Relaxed structures: Sn2PbSi

Films of Sn2PbSi with (11-20) faces were cut to different thicknesses. Each has the bulk's composition, and bare surfaces. The in-plane lattice was held at the bulk's, and all atoms relaxed.

The (11-20) surface of Sn2PbSi (R3m), 4.5 Å film, relaxed in PBEsol:
8
Lattice="7.8125 -0.0001 0 -2.5916 7.3503 0 0 0 15.25" pbc="T T F"
Pb 5.181 1.847 6.216
Sn -0.997 6.11 6.948
Sn 1.681 4.742 7.017
Si 7.178 0.164 7.254
Si 5.882 3.839 7.996
Sn 2.977 1.067 8.233
Sn 0.299 2.435 8.302
Pb 3.885 5.522 9.034

The (11-20) surface of Sn2PbSi (R3m), 6.7 Å film, relaxed in PBEsol:
12
Lattice="7.8125 -0.0001 0 -2.5916 7.3503 0 0 0 17.4999" pbc="T T F"
Sn 1.289 4.606 6.017
Si 6.396 1.034 6.232
Pb 3.846 5.785 7.021
Sn 0.882 1.928 7.059
Sn 2.758 0.575 8.75
Pb 5.581 1.755 8.75
Si 5.549 4.582 8.75
Sn 0.416 4.97 8.75
Sn 0.882 1.928 10.441
Pb 3.846 5.785 10.479
Si 6.396 1.034 11.268
Sn 1.289 4.606 11.482
